Relaxed structures: TiTaW2N4

In TiTaW2N4 at 2.5 GPa, every Ti atom was replaced by Zr or Mo. Each began in the structure of TiTaW2N4, and the atoms and the lattice relaxed at 2.5 GPa within its symmetry.

TiTaW2N4 (P2/m), at 2.5 GPa, relaxed in r2SCAN (VASP):
{"group": "P2/m", "cell": {"a": 5.288, "b": 3.026, "c": 5.325, "beta": 108.86}, "sites": [["N", "2m", 0.2542, 0, 0.2444], ["N", "2n", 0.2588, 0.5, 0.7603], ["Ta", "1b", 0, 0.5, 0], ["Ti", "1d", 0.5, 0, 0], ["W", "1c", 0, 0, 0.5], ["W", "1h", 0.5, 0.5, 0.5]]}

ZrTaW2N4 (P2/m), at 2.5 GPa, relaxed in r2SCAN (VASP):
{"group": "P2/m", "cell": {"a": 5.279, "b": 3.184, "c": 5.414, "beta": 110.54}, "sites": [["N", "2m", 0.2521, 0, 0.2429], ["N", "2n", 0.2565, 0.5, 0.7604], ["Ta", "1b", 0, 0.5, 0], ["W", "1d", 0.5, 0, 0], ["W", "1h", 0.5, 0.5, 0.5], ["Zr", "1c", 0, 0, 0.5]]}

ZrTaW2N4 (P2/m), at 2.5 GPa, relaxed in PBE (VASP):
{"group": "P2/m", "cell": {"a": 5.322, "b": 3.177, "c": 5.419, "beta": 110.33}, "sites": [["N", "2m", 0.254, 0, 0.2445], ["N", "2n", 0.258, 0.5, 0.7599], ["Ta", "1b", 0, 0.5, 0], ["W", "1d", 0.5, 0, 0], ["W", "1h", 0.5, 0.5, 0.5], ["Zr", "1c", 0, 0, 0.5]]}

MoTaW2N4 (P2/m), at 2.5 GPa, relaxed in r2SCAN (VASP):
{"group": "P2/m", "cell": {"a": 5.104, "b": 3.421, "c": 5.123, "beta": 113.71}, "sites": [["Mo", "1d", 0.5, 0, 0], ["N", "2m", 0.2528, 0, 0.257], ["N", "2n", 0.2456, 0.5, 0.7449], ["Ta", "1b", 0, 0.5, 0], ["W", "1c", 0, 0, 0.5], ["W", "1h", 0.5, 0.5, 0.5]]}

MoTaW2N4 (P2/m), at 2.5 GPa, relaxed in PBE (VASP):
{"group": "P2/m", "cell": {"a": 5.126, "b": 3.418, "c": 5.145, "beta": 113.52}, "sites": [["Mo", "1d", 0.5, 0, 0], ["N", "2m", 0.2542, 0, 0.2575], ["N", "2n", 0.2465, 0.5, 0.7452], ["Ta", "1b", 0, 0.5, 0], ["W", "1c", 0, 0, 0.5], ["W", "1h", 0.5, 0.5, 0.5]]}
